Trigonal HgPb3Se3Te from first principles

This crystal was derived from CdZn3Se3Te (R3m; itself made from CdZn3Se4 by substitution) by replacing Zn by Pb, then replacing Cd by Hg.

Method
The geometry is from HSE06 (our DFT code, 420 eV cutoff) under symmetry constraints. Values from r2SCAN (our DFT code) and r2SCAN+SOC (our DFT code) follow a separate relaxation.

Computing times, on virtual CPUs of a shared Intel Xeon server
Method | k-points | One run
HSE06 (our DFT code) | 3×3×3 | 88 s on 2 CPUs
r2SCAN (our DFT code) | 4×4×4 | 84 s on 1 CPU
r2SCAN+SOC (our DFT code) | 4×4×4 | 1.8 min on 2 CPUs
mBEEF (VASP) | 4×4×4 | not given
DD-RSH-CAM (our DFT code) | 2×2×2 | 61 s on 1 CPU
One run is the wall time to compute the 8-atom cell from scratch, at fixed geometry with those k-points, plus any analysis of its bands, orbitals and charges, which differs between methods. One run of DD-RSH-CAM (our DFT code) leaves out the run for its permittivity. Semilocal runs correct the energies, forces and stresses of HSE06 (our DFT code) for a coarse k-mesh, and a single run's time leaves them out.

The HSE06 k-mesh is coarse, which can put its gap about 0.05 eV off.

Structure
The crystal is trigonal (R3m). Its primitive cell in POSCAR format:
HgPb3Se3Te
1.0
5.1099 2.9502 2.8687
-5.1099 2.9502 2.8687
0 -5.9004 2.8687
Pb Se Hg Te
3 3 1 1
Direct
0.5453 0.0706 0.5453
0.5453 0.5453 0.0706
0.0706 0.5453 0.5453
0.7661 0.2062 0.2062
0.2062 0.2062 0.7661
0.2062 0.7661 0.2062
0.0167 0.0167 0.0167
0.6436 0.6436 0.6436

Stability
At 0 K, HSE06 finds no imaginary vibration at the zone centre, though the machine-learned potential MACE-MPA-0 finds almost no stiffness against one strain.

Properties
Band gap (eV): HSE06 gives 1.12, r2SCAN gives 0.93, r2SCAN+SOC gives 0.78
Formation energy (eV/atom): HSE06 gives −0.393, r2SCAN gives −0.427, r2SCAN+SOC gives −0.366
Volume per atom (Å³): HSE06 gives 32.43, r2SCAN gives 32.36, r2SCAN+SOC gives 32.40
Harmonic-mean electron mass (m_e): r2SCAN gives 0.203, r2SCAN+SOC gives 0.200
Harmonic-mean hole mass (m_e): r2SCAN gives 0.55, r2SCAN+SOC gives 0.60

In HSE06 the gap is indirect. mBEEF in the program VASP disagrees on the harmonic-mean hole mass, giving 0.93 m_e. The tight-binding model GFN1-xTB disagrees on the volume per atom, giving 29.34 Å³.